NaLa2TaSO5 (Pc)

This crystal was built from NaLa2TaO6 (P21/c) by replacing 16.7% of the O by S in an ordered pattern.

We optimised the atoms and lattice with plane-wave r2SCAN in our DFT code, keeping the symmetry. We then ran the hybrid HSE06 (our DFT code) on the result. For comparison we relaxed it with PBEsol (our DFT code).

Computing times, on virtual CPUs of a shared AMD EPYC server
Method | k-points | One run
r2SCAN (our DFT code) | 5×4×3 | 3.5 min on 1 CPU
PBEsol (our DFT code) | 5×4×3 | 1.7 min on 1 CPU
HSE06 (our DFT code) | 3×2×2 | 2.7 min on 1 CPU
HSE06+BSE (VASP) | 5×4×3 | not given
One run is the wall time to compute the 20-atom cell from scratch, at fixed geometry with those k-points, plus any analysis of its bands, orbitals and charges, which differs between methods. The time of a method with +BSE in its name includes its semilocal bands and screening, but not the run whose gap it borrows.

The formation energy's elemental references include the S8 molecule.

{"space_group": "Pc (No. 7)", "abc_angstrom": [6.016, 6.04, 10.587], "angles": [90, 120.27, 90], "sites": [["O", "2a", 0.2139, 0.1312, 0.0161], ["O", "2a", 0.6767, 0.4976, 0.4383], ["O", "2a", 0.4189, 0.5358, 0.0968], ["O", "2a", 0.5572, 0.0595, 0.8882], ["S", "2a", 0.8353, 0.175, 0.2256], ["O", "2a", 0.1705, 0.6199, 0.2878], ["Na", "2a", 0.0478, 0.23, 0.5321], ["La", "2a", 0.7867, 0.7122, 0.2875], ["La", "2a", 0.3388, 0.2647, 0.2536], ["Ta", "2a", 0.4541, 0.7089, 0.474]]}

Band gap (eV): r2SCAN gives 3.93, HSE06 gives 4.85, PBEsol gives 3.39
Formation energy (eV/atom): r2SCAN gives −3.076, PBEsol gives −2.861
Volume per atom (Å³): r2SCAN gives 16.61, PBEsol gives 16.34
Mean static permittivity: r2SCAN gives 18.9, PBEsol gives 19.2
Mean electronic permittivity: r2SCAN gives 4.32, PBEsol gives 4.73

In r2SCAN the gap is direct; the valence edge is mainly S p and O p.

At 0 K, r2SCAN finds no imaginary vibration at the zone centre. Its r2SCAN energy of mixing from NaLa2TaO6 and NaLa2TaS6 in the P21/c structure is +36 meV/atom.